Computed properties of Ca2AuPd (P4/mmm)

Ca2AuPd was built from Ca2AuAg (P4/mmm) by replacing Ag by Pd.

r2SCAN: meta-GGA DFT (our DFT code), gave the structure
HSE06: hybrid DFT (our DFT code), relaxed for itself

Computing times, on virtual CPUs of a shared AMD EPYC server
Method | k-points | One run
r2SCAN (our DFT code) | 8×8×11 | 38 s on 1 CPU
r2SCAN+SOC (our DFT code) | 8×8×11 | 83 s on 2 CPUs
HSE06 (our DFT code) | 7×7×9 | 46 s on 4 CPUs
HISS+SOC (our DFT code) | 7×7×9 | 71 s on 12 CPUs
One run is the wall time to compute the 4-atom cell from scratch, at fixed geometry with those k-points, plus any analysis of its bands, orbitals and charges, which differs between methods.

The plasma energy is the unscreened one, from the bands' slopes on the Fermi surface, which was sampled on a fine grid of its own, and not on the k-mesh. It is not the plasmon's energy, which is shifted by transitions between bands. Among metals that have been measured, Drude fits to optical data mostly come within 10% of such values for simple and noble metals. They are up to about 40% lower for transition metals and their compounds, and lower still for strongly correlated ones. The mean over directions is a root mean square. Spin-orbit coupling can matter with Au: in tests on metals with 5d elements, it lowered the plasma energy by 5% typically and 17% at most. The resistivity is only the part that phonons cause in a perfect, ordered crystal, by the Boltzmann equation with harmonic phonons and no thermal expansion. In tests, half of 74 compounds measured 1.1 to 2 times r2SCAN's value, or 1.2 to 2.1 times PBEsol's, in part from their defects. A quarter measured more, carbides often several times as much, and a few about a third less than was computed. Spin-orbit coupling is left out, and can matter with Au: in tests with Ta, W, Re, Ir and Pt, leaving it out put the resistivity 4 to 36% low. The mean over directions is the inverse of the mean conductivity, and is near a polycrystal's value. HSE06 tends to make a metal's bands too wide and its moments too large, so a GGA is often nearer to measurement.

The crystal is tetragonal (P4/mmm). Its primitive cell in JSON:
{"lattice_angstrom": [[5.0134, 0.0, 0.0], [0.0, 5.0134, 0.0], [0.0, 0.0, 3.5877]], "species": ["Ca", "Ca", "Pd", "Au"], "fractional": [[0.0, 0.5, 0.5], [0.5, 0.0, 0.5], [0.0, 0.0, 0.0], [0.5, 0.5, 0.0]]}

Property | Method and value
Formation energy (eV/atom) | r2SCAN gives −0.750, HSE06 gives −0.746
Volume per atom (Å³) | r2SCAN gives 22.54, HSE06 gives 23.27
Resistivity from phonons at 300 K (mean over directions), in μΩ cm | r2SCAN gives 11.0
Drude plasma energy (mean over directions), in eV | r2SCAN gives 5.57

It has no band gap in r2SCAN. It has none in HSE06 or HISS+SOC either. LDA in the program Quantum ESPRESSO disagrees on the volume per atom, giving 20.76 Å³.

At 0 K, r2SCAN finds no imaginary vibration in a supercell of 64 atoms.